Relaxed structures: CsC

In CsC, one C atom in 16 (6-fold site) was replaced by B or P. All runs used one cell of 32 atoms, in which the atoms and the lattice relaxed.

CsC (Pnma), relaxed in HSE06:
{"group": "Pnma", "cell": {"a": 9.659, "b": 5.035, "c": 10.466}, "sites": [["C", "4c", 0.1757, 0.75, 0.3465], ["C", "4c", 0.2142, 0.25, 0.911], ["Cs", "4c", 0.0128, 0.25, 0.1681], ["Cs", "4c", 0.1578, 0.25, 0.5706]]}

CsC (Pnma), relaxed in r2SCAN+D3(BJ)-ATM:
{"group": "Pnma", "cell": {"a": 9.546, "b": 4.996, "c": 10.391}, "sites": [["C", "4c", 0.1749, 0.75, 0.3455], ["C", "4c", 0.2127, 0.25, 0.9091], ["Cs", "4c", 0.0121, 0.25, 0.1691], ["Cs", "4c", 0.1584, 0.25, 0.5704]]}

CsC (Pnma), relaxed in r2SCANh:
{"group": "Pnma", "cell": {"a": 9.595, "b": 5.025, "c": 10.422}, "sites": [["C", "4c", 0.1754, 0.75, 0.3462], ["C", "4c", 0.2129, 0.25, 0.9093], ["Cs", "4c", 0.0123, 0.25, 0.1693], ["Cs", "4c", 0.1584, 0.25, 0.5702]]}

B substituting for C (6-fold site) in CsC (Pnma), 1 in 16, spin-polarized, relaxed in HSE06:
32
Lattice="0 -10.12 0 9.7111 -5.06 0.0037 0.0039 5.06 10.4499" pbc="T T T"
Cs 6.379 -8.855 0.723
Cs 6.411 -3.795 0.73
C 2.075 -3.795 0.946
C 2.052 -8.855 0.961
C 3.144 -8.855 1.588
C 3.157 -3.795 1.589
Cs 9.543 -11.373 1.781
Cs 9.543 -6.337 1.781
Cs 4.658 -6.228 3.428
Cs 4.658 -1.362 3.428
C 8.191 -8.855 3.629
C 7.996 -3.795 3.658
B 6.911 -8.855 4.152
C 6.896 -3.795 4.268
Cs 1.553 -3.795 4.527
Cs 1.551 1.265 4.478
Cs 8.224 -11.412 5.962
Cs 8.224 -6.298 5.962
C 2.798 -6.33 6.164
C 2.798 -1.26 6.164
C 1.74 -6.352 6.846
C 1.74 -1.238 6.846
Cs 5.006 -3.795 6.993
Cs 4.939 -8.855 7.057
Cs 0.126 -3.795 8.7
Cs 0.138 1.265 8.715
C 6.549 -6.344 8.861
C 6.549 -1.246 8.861
C 7.636 -6.331 9.495
C 7.636 -1.259 9.495
Cs 3.31 -6.309 9.734
Cs 3.31 -1.281 9.734

B substituting for C (6-fold site) in CsC (Pnma), 1 in 16, spin-polarized, relaxed in r2SCAN:
32
Lattice="0 -10.1122 0 9.6351 -5.0561 0.0095 0.0101 5.0561 10.4356" pbc="T T T"
Cs 6.339 -8.848 0.722
Cs 6.372 -3.792 0.73
C 2.033 -8.848 0.966
C 2.043 -3.792 0.956
C 3.122 -8.848 1.603
C 3.135 -3.792 1.584
Cs 9.48 -11.367 1.796
Cs 9.48 -6.329 1.796
Cs 4.632 -6.228 3.409
Cs 4.632 -1.357 3.409
C 8.117 -8.848 3.634
C 7.941 -3.792 3.641
B 6.838 -8.848 4.163
C 6.84 -3.792 4.255
Cs 1.551 -3.792 4.517
Cs 1.547 1.264 4.481
Cs 8.16 -11.411 5.958
Cs 8.16 -6.285 5.958
C 2.787 -6.324 6.164
C 2.787 -1.26 6.164
C 1.729 -6.346 6.849
C 1.729 -1.238 6.849
Cs 4.961 -3.792 6.995
Cs 4.895 -8.848 7.065
Cs 0.126 -3.792 8.667
Cs 0.129 1.264 8.696
C 6.504 -6.333 8.838
C 6.504 -1.251 8.838
C 7.588 -6.327 9.483
C 7.588 -1.258 9.483
Cs 3.287 -6.303 9.726
Cs 3.287 -1.281 9.726

B substituting for C (6-fold site) in CsC (Pnma), 1 in 16, spin-polarized, relaxed in r2SCAN+D3(BJ)-ATM:
32
Lattice="0 -10.0501 0 9.5742 -5.025 0.0097 0.0104 5.025 10.3842" pbc="T T T"
Cs 6.299 -8.794 0.718
Cs 6.333 -3.769 0.725
C 2.017 -8.794 0.966
C 2.02 -3.769 0.961
C 3.105 -8.794 1.602
C 3.12 -3.769 1.575
Cs 9.42 -11.299 1.789
Cs 9.42 -6.288 1.789
Cs 4.603 -6.192 3.389
Cs 4.603 -1.346 3.389
C 8.06 -8.794 3.613
C 7.896 -3.769 3.619
B 6.783 -8.794 4.145
C 6.792 -3.769 4.227
Cs 1.541 -3.769 4.493
Cs 1.537 1.256 4.463
Cs 8.109 -11.341 5.928
Cs 8.109 -6.246 5.928
C 2.774 -6.282 6.137
C 2.774 -1.256 6.137
C 1.716 -6.307 6.822
C 1.716 -1.231 6.822
Cs 4.868 -8.794 7.033
Cs 4.93 -3.769 6.961
Cs 0.127 -3.769 8.62
Cs 0.128 1.256 8.653
C 6.462 -6.295 8.787
C 6.462 -1.243 8.787
C 7.545 -6.287 9.432
C 7.545 -1.25 9.432
Cs 3.269 -6.265 9.679
Cs 3.269 -1.273 9.679

P substituting for C (6-fold site) in CsC (Pnma), 1 in 16, spin-polarized, relaxed in HSE06:
32
Lattice="0 -10.116 0 9.8962 -5.058 -0.0046 -0.0051 5.058 10.446" pbc="T T T"
Cs 6.46 -8.851 0.683
Cs 6.56 -3.794 0.739
C 2.17 -3.793 0.93
C 2.015 -8.851 0.958
C 3.134 -8.851 1.535
C 3.271 -3.793 1.539
Cs 9.74 -11.372 1.727
Cs 9.74 -6.331 1.727
C 8.466 -8.851 3.425
Cs 4.653 -6.198 3.408
Cs 4.653 -1.389 3.408
C 8.151 -3.793 3.718
P 6.999 -8.851 4.173
C 7.011 -3.793 4.252
Cs 1.622 -3.793 4.498
Cs 1.578 1.264 4.479
Cs 8.416 -11.465 6.048
Cs 8.416 -6.238 6.048
C 2.835 -6.307 6.188
C 2.835 -1.28 6.188
C 1.756 -6.363 6.833
C 1.756 -1.224 6.833
Cs 5.102 -3.793 6.97
Cs 4.977 -8.851 7.149
Cs 0.131 -3.793 8.685
Cs 0.181 1.264 8.77
C 6.652 -6.315 8.914
C 6.652 -1.272 8.914
C 7.797 -6.333 9.436
C 7.797 -1.254 9.436
Cs 3.368 -6.278 9.725
Cs 3.368 -1.309 9.725

P substituting for C (6-fold site) in CsC (Pnma), 1 in 16, spin-polarized, relaxed in PBEsol:
32
Lattice="0 -9.8694 0 9.6763 -4.9347 -0.0015 -0.0018 4.9347 10.2818" pbc="T T T"
Cs 6.314 -8.636 0.67
Cs 6.415 -3.701 0.727
C 2.109 -3.701 0.927
C 1.996 -8.636 0.956
C 3.22 -3.701 1.536
C 3.111 -8.636 1.558
Cs 9.53 -11.103 1.697
Cs 9.53 -6.168 1.697
C 8.304 -8.636 3.353
Cs 4.559 -6.044 3.363
Cs 4.559 -1.358 3.363
C 8.001 -3.701 3.612
P 6.832 -8.636 4.107
C 6.871 -3.701 4.188
Cs 1.601 -3.701 4.41
Cs 1.545 1.234 4.407
Cs 8.247 -11.182 5.955
Cs 8.247 -6.09 5.955
C 2.751 -6.153 6.08
C 2.751 -1.249 6.08
C 1.7 -6.208 6.786
Cs 4.973 -3.701 6.846
C 1.7 -1.194 6.786
Cs 4.843 -8.636 7.025
Cs 0.135 -3.701 8.561
C 6.482 -6.157 8.721
C 6.482 -1.245 8.721
Cs 0.157 1.234 8.656
C 7.612 -6.186 9.294
C 7.612 -1.216 9.294
Cs 3.3 -6.126 9.577
Cs 3.3 -1.276 9.577

P substituting for C (6-fold site) in CsC (Pnma), 1 in 16, spin-polarized, relaxed in r2SCAN:
32
Lattice="0 -10.1006 0 9.8454 -5.0503 0.0046 0.0046 5.0503 10.4151" pbc="T T T"
Cs 6.425 -8.838 0.687
Cs 6.537 -3.788 0.734
C 2.006 -8.838 0.972
C 2.137 -3.788 0.95
C 3.129 -8.838 1.546
C 3.261 -3.788 1.521
Cs 9.694 -11.363 1.742
Cs 9.694 -6.313 1.742
C 8.419 -8.838 3.423
Cs 4.637 -6.188 3.387
Cs 4.637 -1.387 3.387
C 8.126 -3.788 3.697
P 6.957 -8.838 4.191
C 6.976 -3.788 4.215
Cs 1.625 -3.788 4.477
Cs 1.587 1.263 4.475
Cs 8.385 -11.459 6.034
Cs 8.385 -6.217 6.034
C 2.832 -6.291 6.178
C 2.832 -1.284 6.178
C 1.753 -6.351 6.829
C 1.753 -1.224 6.829
Cs 5.078 -3.788 6.955
Cs 4.935 -8.838 7.155
Cs 0.137 -3.788 8.64
Cs 0.173 1.263 8.753
C 6.623 -6.298 8.88
C 6.623 -1.277 8.88
C 7.767 -6.32 9.409
C 7.767 -1.255 9.409
Cs 3.355 -6.266 9.703
Cs 3.355 -1.31 9.703

P substituting for C (6-fold site) in CsC (Pnma), 1 in 16, spin-polarized, relaxed in r2SCAN+D3(BJ)-ATM:
32
Lattice="0 -10.0293 0 9.7818 -5.0147 0.0046 0.0046 5.0147 10.3715" pbc="T T T"
Cs 6.384 -8.776 0.687
Cs 6.497 -3.761 0.728
C 1.995 -8.776 0.975
C 2.109 -3.761 0.959
C 3.244 -3.761 1.507
C 3.116 -8.776 1.552
Cs 9.631 -11.286 1.737
Cs 9.631 -6.266 1.737
C 8.362 -8.776 3.413
Cs 4.605 -6.145 3.368
Cs 4.605 -1.377 3.368
C 8.078 -3.761 3.669
P 6.9 -8.776 4.179
C 6.929 -3.761 4.188
Cs 1.615 -3.761 4.455
Cs 1.576 1.254 4.457
Cs 8.336 -11.38 6.006
Cs 8.336 -6.171 6.006
C 2.813 -6.246 6.152
C 2.813 -1.276 6.152
C 1.743 -6.306 6.814
C 1.743 -1.216 6.814
Cs 5.045 -3.761 6.921
Cs 4.898 -8.776 7.129
Cs 0.138 -3.761 8.602
Cs 0.168 1.254 8.721
C 6.579 -6.251 8.829
C 6.579 -1.271 8.829
C 7.719 -6.275 9.367
C 7.719 -1.247 9.367
Cs 3.338 -6.22 9.665
Cs 3.338 -1.302 9.665

P substituting for C (6-fold site) in CsC (Pnma), 1 in 16, spin-polarized, relaxed in r2SCANh:
32
Lattice="0 -10.0905 0 9.831 -5.0452 0.0037 0.0036 5.0452 10.4093" pbc="T T T"
Cs 6.418 -8.829 0.685
Cs 6.524 -3.784 0.732
C 2.132 -3.784 0.95
C 2.004 -8.829 0.974
C 3.124 -8.829 1.546
C 3.252 -3.784 1.52
Cs 9.679 -11.35 1.739
Cs 9.679 -6.308 1.739
C 8.405 -8.829 3.426
Cs 4.627 -6.183 3.383
Cs 4.627 -1.385 3.383
C 8.112 -3.784 3.692
P 6.944 -8.829 4.187
C 6.965 -3.784 4.211
Cs 1.622 -3.784 4.478
Cs 1.582 1.261 4.469
Cs 8.374 -11.447 6.029
Cs 8.374 -6.212 6.029
C 2.828 -6.286 6.176
C 2.828 -1.282 6.176
C 1.753 -6.345 6.827
C 1.753 -1.222 6.827
Cs 5.072 -3.784 6.952
Cs 4.926 -8.829 7.152
Cs 0.136 -3.784 8.638
Cs 0.175 1.261 8.743
C 6.613 -6.292 8.874
C 6.613 -1.275 8.874
C 7.756 -6.316 9.399
C 7.756 -1.252 9.399
Cs 3.351 -6.259 9.699
Cs 3.351 -1.309 9.699
